Relaxed structures: Mn3CuN

In Mn3CuN, every Cu atom was replaced by Ga, Ag or Pt. Each began in the structure of Mn3CuN, and the atoms and the lattice relaxed within its symmetry.

Mn3CuN (Pm-3m), spin-polarized, not the ground state, relaxed in r2SCAN (our DFT code):
{"group": "Pm-3m", "cell": {"a": 3.935}, "sites": [["Cu", "1a", 0, 0, 0], ["Mn", "3c", 0, 0.5, 0.5], ["N", "1b", 0.5, 0.5, 0.5]]}

Mn3CuN (Pm-3m), spin-polarized, not the ground state, relaxed in PBEsol (our DFT code):
{"group": "Pm-3m", "cell": {"a": 3.715}, "sites": [["Cu", "1a", 0, 0, 0], ["Mn", "3c", 0, 0.5, 0.5], ["N", "1b", 0.5, 0.5, 0.5]]}

Mn3CuN (Pm-3m), spin-polarized, not the ground state, relaxed in BEEF-vdW (VASP):
{"group": "Pm-3m", "cell": {"a": 3.917}, "sites": [["Cu", "1a", 0, 0, 0], ["Mn", "3c", 0, 0.5, 0.5], ["N", "1b", 0.5, 0.5, 0.5]]}

Mn3CuN (Pm-3m), spin-polarized, not the ground state, relaxed in r2SCAN+rVV10 (our DFT code):
{"group": "Pm-3m", "cell": {"a": 3.921}, "sites": [["Cu", "1a", 0, 0, 0], ["Mn", "3c", 0, 0.5, 0.5], ["N", "1b", 0.5, 0.5, 0.5]]}

Mn3CuN (Pm-3m), spin-polarized, not the ground state, relaxed in HSE06 (our DFT code):
{"group": "Pm-3m", "cell": {"a": 3.998}, "sites": [["Cu", "1a", 0, 0, 0], ["Mn", "3c", 0, 0.5, 0.5], ["N", "1b", 0.5, 0.5, 0.5]]}

Mn3GaN (Pm-3m), spin-polarized, relaxed in r2SCAN (our DFT code):
{"group": "Pm-3m", "cell": {"a": 3.989}, "sites": [["Ga", "1a", 0, 0, 0], ["Mn", "3c", 0, 0.5, 0.5], ["N", "1b", 0.5, 0.5, 0.5]]}

Mn3GaN (Pm-3m), spin-polarized, relaxed in BEEF-vdW (VASP) (doubtful: the cells may be in different spin or electronic states, so their differences needn't come from the stated change):
{"group": "Pm-3m", "cell": {"a": 3.784}, "sites": [["Ga", "1a", 0, 0, 0], ["Mn", "3c", 0, 0.5, 0.5], ["N", "1b", 0.5, 0.5, 0.5]]}

Mn3GaN (Pm-3m), spin-polarized, relaxed in r2SCAN+rVV10 (our DFT code):
{"group": "Pm-3m", "cell": {"a": 3.941}, "sites": [["Ga", "1a", 0, 0, 0], ["Mn", "3c", 0, 0.5, 0.5], ["N", "1b", 0.5, 0.5, 0.5]]}

Mn3GaN (Pm-3m), spin-polarized, relaxed in HSE06 (our DFT code):
{"group": "Pm-3m", "cell": {"a": 4.171}, "sites": [["Ga", "1a", 0, 0, 0], ["Mn", "3c", 0, 0.5, 0.5], ["N", "1b", 0.5, 0.5, 0.5]]}

Mn3AgN (Pm-3m), spin-polarized, not the ground state, relaxed in r2SCAN (our DFT code):
{"group": "Pm-3m", "cell": {"a": 4.028}, "sites": [["Ag", "1a", 0, 0, 0], ["Mn", "3c", 0, 0.5, 0.5], ["N", "1b", 0.5, 0.5, 0.5]]}

Mn3AgN (Pm-3m), spin-polarized, not the ground state, relaxed in PBEsol (our DFT code):
{"group": "Pm-3m", "cell": {"a": 3.853}, "sites": [["Ag", "1a", 0, 0, 0], ["Mn", "3c", 0, 0.5, 0.5], ["N", "1b", 0.5, 0.5, 0.5]]}

Mn3AgN (Pm-3m), spin-polarized, not the ground state, relaxed in BEEF-vdW (VASP):
{"group": "Pm-3m", "cell": {"a": 4.027}, "sites": [["Ag", "1a", 0, 0, 0], ["Mn", "3c", 0, 0.5, 0.5], ["N", "1b", 0.5, 0.5, 0.5]]}

Mn3AgN (Pm-3m), spin-polarized, not the ground state, relaxed in r2SCAN+rVV10 (our DFT code):
{"group": "Pm-3m", "cell": {"a": 4.011}, "sites": [["Ag", "1a", 0, 0, 0], ["Mn", "3c", 0, 0.5, 0.5], ["N", "1b", 0.5, 0.5, 0.5]]}

Mn3AgN (Pm-3m), spin-polarized, not the ground state, relaxed in HSE06 (our DFT code):
{"group": "Pm-3m", "cell": {"a": 4.073}, "sites": [["Ag", "1a", 0, 0, 0], ["Mn", "3c", 0, 0.5, 0.5], ["N", "1b", 0.5, 0.5, 0.5]]}

Mn3PtN (Pm-3m), spin-polarized, not the ground state, relaxed in r2SCAN+rVV10 (our DFT code):
{"group": "Pm-3m", "cell": {"a": 3.961}, "sites": [["Mn", "3c", 0, 0.5, 0.5], ["N", "1b", 0.5, 0.5, 0.5], ["Pt", "1a", 0, 0, 0]]}

Mn3PtN (Pm-3m), held on the lattice of Mn3CuN, spin-polarized, relaxed in r2SCAN (our DFT code):
{"group": "Pm-3m", "cell": {"a": 3.935}, "sites": [["Mn", "3c", 0, 0.5, 0.5], ["N", "1b", 0.5, 0.5, 0.5], ["Pt", "1a", 0, 0, 0]]}

Mn3PtN (Pm-3m), held on the lattice of Mn3CuN, spin-polarized, relaxed in PBEsol (our DFT code):
{"group": "Pm-3m", "cell": {"a": 3.715}, "sites": [["Mn", "3c", 0, 0.5, 0.5], ["N", "1b", 0.5, 0.5, 0.5], ["Pt", "1a", 0, 0, 0]]}

Mn3PtN (Pm-3m), held on the lattice of Mn3CuN, spin-polarized, relaxed in BEEF-vdW (VASP):
{"group": "Pm-3m", "cell": {"a": 3.917}, "sites": [["Mn", "3c", 0, 0.5, 0.5], ["N", "1b", 0.5, 0.5, 0.5], ["Pt", "1a", 0, 0, 0]]}

Mn3PtN (Pm-3m), held on the lattice of Mn3CuN, spin-polarized, relaxed in r2SCAN+rVV10 (our DFT code):
{"group": "Pm-3m", "cell": {"a": 3.921}, "sites": [["Mn", "3c", 0, 0.5, 0.5], ["N", "1b", 0.5, 0.5, 0.5], ["Pt", "1a", 0, 0, 0]]}

Mn3PtN (Pm-3m), held on the lattice of Mn3CuN, spin-polarized, relaxed in HSE06 (our DFT code):
{"group": "Pm-3m", "cell": {"a": 3.998}, "sites": [["Mn", "3c", 0, 0.5, 0.5], ["N", "1b", 0.5, 0.5, 0.5], ["Pt", "1a", 0, 0, 0]]}
